Crystal record: Mo6GaSi (F4132)

Mo6GaSi was built from Mo3Si (Pm-3n) by making a 2 + 2 superlattice of Si and Ga (111) planes.

The geometry is from r2SCAN (our DFT code, 500 eV cutoff) under symmetry constraints. Values from the hybrid HSE06 (our DFT code) and the machine-learned potential PET-MAD-S 1.6 follow a separate relaxation.

Computing times, on virtual CPUs of a shared AMD EPYC server
Method | k-points | One run
r2SCAN (our DFT code) | 6×6×6 | 72 s on 1 CPU
r2SCAN (VASP) | 6×6×6 | not given
r2SCAN+SOC (our DFT code) | 6×6×6 | 1.8 min on 2 CPUs
HSE06 (our DFT code) | 6×6×6 | 68 s on 12 CPUs
HSEsol (our DFT code) | 6×6×6 | 66 s on 12 CPUs
PET-MAD-S 1.6 | n/a | under 1 s on 1 CPU
One run is the wall time to compute the 16-atom cell from scratch, at fixed geometry with those k-points, plus any analysis of its bands, orbitals and charges, which differs between methods.

HSE06 tends to make a metal's bands too wide and its moments too large, so a GGA is often nearer to measurement. The density of states is a broadened average over interpolated bands, and can be 20% or more from the value at the Fermi level itself. The k-mesh alone can make changes of about 3% in the density of states, so its trend here is hardly resolved.

The crystal is cubic (F4132). Its primitive cell in fractional coordinates:
a, b, c = 6.946, 6.946, 6.946 Å; α, β, γ = 60°, 60°, 60°
Ga 0 0 0
Ga 0.75 0.75 0.75
Si 0.5 0.5 0.5
Si 0.25 0.25 0.25
Mo 0.128 0.875 0.622
Mo 0.622 0.375 0.128
Mo 0.375 0.622 0.875
Mo 0.875 0.128 0.375
Mo 0.622 0.128 0.875
Mo 0.128 0.622 0.375
Mo 0.875 0.375 0.622
Mo 0.375 0.875 0.128
Mo 0.128 0.375 0.875
Mo 0.622 0.875 0.375
Mo 0.375 0.128 0.622
Mo 0.875 0.622 0.128

Property | Method and value
Formation energy (eV/atom) | r2SCAN gives −0.264, HSE06 gives −0.263, PET-MAD-S 1.6 gives −0.253
Volume per atom (Å³) | r2SCAN gives 14.81, HSE06 gives 14.61, PET-MAD-S 1.6 gives 14.90
Bulk modulus (GPa) | PET-MAD-S 1.6 gives 198
Density of states within 0.4 eV of E_F (states/eV per atom) | r2SCAN gives 0.46, HSE06 gives 0.40

It has no band gap in r2SCAN, and the states at the Fermi level are mainly Mo d. It has none in HSE06 or HSEsol either.

At 0 K, PET-MAD-S 1.6 finds no imaginary vibration at the zone centre.